Relaxed structures: PtSe2

One point defect at a time was put into PtSe2: Se vacancy; Pt-on-Se antisite; Pt vacancy. The perfect cell has 27 atoms. Its lattice was held, and the atoms relaxed.

A neutral Se vacancy in PtSe2 (P-3m1), 27-atom cell, relaxed in PBEsol (VASP):
{"group": "R3m", "cell": {"a": 11.284, "c": 14.574}, "sites": [["Pt", "9b", 0.2215, 0.1107, 0.4483], ["Pt", "9b", 0.2216, 0.4431, 0.4445], ["Pt", "9b", 0.2218, 0.1109, 0.1087], ["Se", "3a", 0, 0, 0.0209], ["Se", "3a", 0, 0, 0.6905], ["Se", "9b", 0.1067, 0.2134, 0.198], ["Se", "9b", 0.109, 0.2181, 0.5304], ["Se", "9b", 0.1105, 0.5552, 0.53], ["Se", "18c", 0.0051, 0.3376, 0.0255]]}

A neutral Pt-on-Se antisite in PtSe2 (P-3m1), 27-atom cell, relaxed in PBEsol (VASP):
{"group": "R3m", "cell": {"a": 11.284, "c": 14.574}, "sites": [["Pt", "3a", 0, 0, 0.3258], ["Pt", "9b", 0.2201, 0.1101, 0.4402], ["Pt", "9b", 0.2209, 0.1105, 0.1146], ["Pt", "9b", 0.2218, 0.4436, 0.4442], ["Se", "3a", 0, 0, 0.0283], ["Se", "3a", 0, 0, 0.691], ["Se", "9b", 0.1006, 0.2013, 0.2117], ["Se", "9b", 0.1076, 0.2152, 0.5239], ["Se", "9b", 0.1108, 0.2216, 0.8649], ["Se", "18c", 0.0011, 0.3318, 0.0261]]}

A neutral Pt vacancy in PtSe2 (P-3m1), 27-atom cell, relaxed in PBEsol (VASP):
{"group": "C2/m", "cell": {"a": 11.698, "b": 11.284, "c": 8.127, "beta": 92.87}, "sites": [["Pt", "4g", 0, 0.1658, 0], ["Pt", "4i", 0.1683, 0, 0.3354], ["Pt", "8j", 0.174, 0.3312, 0.3288], ["Se", "4i", 0.036, 0.5, 0.276], ["Se", "4i", 0.1427, 0, 0.0256], ["Se", "4i", 0.1863, 0, 0.6449], ["Se", "8j", 0.0268, 0.1677, 0.3098], ["Se", "8j", 0.1632, 0.3161, 0.0227], ["Se", "8j", 0.1857, 0.3374, 0.6344]]}
